Relaxed structures: RhAg2F8

Films of RhAg2F8 were cut with (001) or (100) faces. Each has the bulk's composition, and bare surfaces. Indices refer to the conventional cell of the ordered crystal (C2/m). The in-plane lattice was held at the bulk's, and all atoms relaxed.

The (001) surface of RhAg2F8 (C2/m), 8.7 Å film, spin-polarized, relaxed in PBEsol:
22
Lattice="6.0904 0 0 -1.5637 5.8863 0 0 0 19.8684" pbc="T T F"
F 4.834 0.966 6.228
F 1.473 0.572 6.508
F 4.352 4.316 6.508
Ag 3.163 2.251 6.682
F 1.483 3.544 6.727
Rh 6 0.07 7.465
F -0.034 1.68 8.433
F 2.894 5.488 8.433
Ag 1.13 3.815 8.7
F -0.546 5.104 8.78
F 2.801 2.53 9.111
F 1.232 3.736 10.758
F 4.579 1.162 11.089
Ag 2.903 2.451 11.168
F 1.139 0.778 11.436
F 4.067 4.586 11.436
Rh 5.688 0.31 12.403
F 2.551 2.722 13.141
Ag 0.87 4.014 13.186
F -0.319 1.95 13.361
F 2.56 5.694 13.361
F -0.801 5.3 13.64
